Relaxed structures: MgCd2ZnSe4

The Zn and Cd atoms of MgCd2ZnSe4 were arranged in different patterns on the sites that they share. All patterns used one cell of 16 atoms with 6 of these sites, and the atoms and the lattice relaxed.

MgCd2ZnSe4 (Amm2), relaxed in PBE+D3(BJ) (SIESTA):
{"group": "Amm2", "cell": {"a": 4.238, "b": 8.483, "c": 11.999}, "sites": [["Cd", "4d", 0, 0.2499, 0.25], ["Mg", "2b", 0.5, 0, 0.4998], ["Se", "2a", 0, 0, 0.1145], ["Se", "2a", 0, 0, 0.6186], ["Se", "4e", 0.5, 0.2445, 0.8835], ["Zn", "2b", 0.5, 0, 0.0001]]}

MgCd2ZnSe4 (P1), relaxed in PBEsol (VASP):
16
Lattice="-8.4147 -0.0147 -0.0105 4.2074 -4.2041 5.9338 -4.1926 4.185 5.9098" pbc="T T T"
Se -4.309 -0.011 1.404
Se -8.315 0.076 1.468
Cd -4.186 2.096 2.97
Se -6.406 2.039 4.383
Se -10.411 2.139 4.447
Se -2.103 -2.176 4.542
Se -6.314 -2.074 4.469
Mg -6.293 -0.005 5.932
Mg -2.107 -0.001 5.917
Cd -6.282 4.17 5.912
Se 0.003 -0.016 7.338
Se -4.198 -0.126 7.414
Zn -4.203 -2.118 8.879
Cd -8.387 2.069 8.87
Cd -4.204 2.076 8.858
Zn -6.299 -0.033 11.827

MgCd2ZnSe4 (P1), relaxed in PBE+D3(BJ) (SIESTA):
16
Lattice="-8.5039 -0.0104 -0.0099 4.2537 -4.243 5.9909 -4.2397 4.2331 5.974" pbc="T T T"
Se -4.345 -0.002 1.426
Se -8.411 0.077 1.484
Cd -4.233 2.126 3.007
Se -6.469 2.06 4.444
Se -6.381 -2.076 4.513
Se -10.53 2.148 4.506
Se -2.124 -2.177 4.587
Mg -6.361 0.001 5.992
Mg -2.125 -0.003 5.982
Zn -10.622 4.217 5.958
Cd -6.353 4.224 5.973
Se 0.006 -0.01 7.401
Se -4.244 -0.111 7.467
Cd -4.253 2.099 8.949
Zn -4.248 -2.126 8.971
Cd -8.477 2.098 8.961

MgCd2ZnSe4 (Imm2), relaxed in PBEsol (VASP):
{"group": "Imm2", "cell": {"a": 8.369, "b": 8.414, "c": 11.903}, "sites": [["Cd", "4c", 0.2479, 0, 0.2481], ["Cd", "4d", 0, 0.2469, 0.0012], ["Mg", "4d", 0, 0.2522, 0.4985], ["Se", "2a", 0, 0, 0.3806], ["Se", "2a", 0, 0, 0.8639], ["Se", "2b", 0, 0.5, 0.3672], ["Se", "2b", 0, 0.5, 0.8756], ["Se", "8e", 0.2447, 0.2377, 0.6291], ["Zn", "4c", 0.249, 0.5, 0.2504]]}

MgCd2ZnSe4 (Imm2), relaxed in PBE+D3(BJ) (SIESTA):
{"group": "Imm2", "cell": {"a": 8.464, "b": 8.503, "c": 12.003}, "sites": [["Cd", "4c", 0.2471, 0, 0.2479], ["Cd", "4d", 0, 0.2473, 0.0012], ["Mg", "4d", 0, 0.2517, 0.4987], ["Se", "2a", 0, 0, 0.3816], ["Se", "2a", 0, 0, 0.8646], ["Se", "2b", 0, 0.5, 0.37], ["Se", "2b", 0, 0.5, 0.8749], ["Se", "8e", 0.2439, 0.2384, 0.628], ["Zn", "4c", 0.2482, 0.5, 0.2507]]}

MgCd2ZnSe4 (Pm), relaxed in PBE+D3(BJ) (SIESTA):
{"group": "Pm", "cell": {"a": 7.347, "b": 4.239, "c": 7.356, "beta": 109.45}, "sites": [["Cd", "1a", 0.0011, 0, 0.0045], ["Cd", "1b", 0.5011, 0.5, 0.004], ["Mg", "1a", 0.4991, 0, 0.4956], ["Se", "1a", 0.1225, 0, 0.3888], ["Se", "1a", 0.6212, 0, 0.8644], ["Se", "1b", 0.1194, 0.5, 0.8584], ["Se", "1b", 0.6366, 0.5, 0.3864], ["Zn", "1b", 0.9991, 0.5, 0.4979]]}
